Computed properties of ZrSn3Se2S6 (C2/m)

ZrSn3Se2S6 was built from SnSe2 (P-3m1) by replacing 25% of the Sn by Zr in an ordered pattern, then replacing 75% of the Se by S in an ordered pattern.

VASP relaxed the cell in r2SCAN+D3(BJ), with PBE PAW potentials (S, Se, Zr_sv, Sn_d), a 450 eV cutoff, Gaussian smearing of 0.02 eV. That geometry also served for the hybrid HSE06 (VASP).

Computing times, on virtual CPUs of a shared server
Method | k-points | One run
r2SCAN+D3(BJ) (VASP) | 4×4×4 | not given
r2SCAN+D3(BJ) (GPAW) | 4×4×4 | 3.7 min on 8 CPUs
r2SCAN (VASP) | 4×4×4 | not given
HSE06 (VASP) | 2×2×2 | not given
One run is the wall time to compute the 12-atom cell from scratch, at fixed geometry with those k-points, plus any analysis of its bands, orbitals and charges, which differs between methods.

The formation energy's elemental references include the S8 molecule.

Band gap (eV): r2SCAN+D3(BJ) gives 0.76, HSE06 gives 1.23
Formation energy (eV/atom): r2SCAN+D3(BJ) gives −0.797
Volume per atom (Å³): r2SCAN+D3(BJ) gives 23.84
Harmonic-mean electron mass (m_e): r2SCAN+D3(BJ) gives 0.537

In r2SCAN+D3(BJ) the gap is direct in this ordered cell; the valence edge is mainly S p and Se p; the conduction edge is mainly Sn s, Zr d and S p. Local-orbital LDA in the program CP2K disagrees on the band gap, giving 0.03 eV. PBE+D3(BJ) in the program GPAW disagrees on the band gap, giving 0.34 eV.

At 0 K, the machine-learned potential PET-MAD-S 1.6+D3(BJ) finds no imaginary vibration in a supercell of 24 atoms. Its r2SCAN+D3(BJ) energy of mixing from ZrSn3Se8 and ZrSn3S8 in the P-3m1 structure is +8 meV/atom.

The crystal is monoclinic (C2/m). Its primitive cell in fractional coordinates:
a, b, c = 6.025, 7.402, 7.407 Å; α, β, γ = 119.98°, 89.51°, 90°
S 0.7581 0.3329 0.1671
S 0.7628 0.3348 0.6696
S 0.7581 0.8342 0.1671
S 0.2419 0.1658 0.8329
S 0.2372 0.6652 0.3304
S 0.2419 0.6671 0.8329
Se 0.7283 0.8325 0.6649
Se 0.2717 0.1675 0.3351
Zr 0 0 0
Sn 0 0 0.5
Sn 0 0.5 0
Sn 0 0.5 0.5